Relaxed structures: WVO4

In WVO4, the spins of the V atoms were started parallel, alternating in sign from one plane of V to the next, or absent. Indices refer to the conventional cell of the ordered crystal (Pmma). The atoms, the lattice and the sizes of the moments relaxed in each state.

WVO4 (Pmma), spins ferromagnetic, unstable to distortion according to a learned potential, relaxed in PBE (VASP):
{"group": "Pmma", "cell": {"a": 5.81, "b": 3.942, "c": 9.155}, "sites": [["O", "2a", 0, 0, 0], ["O", "2d", 0, 0.5, 0.5], ["O", "2e", 0.25, 0, 0.3377], ["O", "2f", 0.25, 0.5, 0.1587], ["V", "2e", 0.25, 0, 0.1107], ["W", "2f", 0.25, 0.5, 0.3692]]}

WVO4 (Pmma), no spin, relaxed in PBE (VASP):
{"group": "Pmma", "cell": {"a": 5.891, "b": 3.993, "c": 8.639}, "sites": [["O", "2a", 0, 0, 0], ["O", "2d", 0, 0.5, 0.5], ["O", "2e", 0.25, 0, 0.343], ["O", "2f", 0.25, 0.5, 0.142], ["V", "2e", 0.25, 0, 0.1133], ["W", "2f", 0.25, 0.5, 0.364]]}
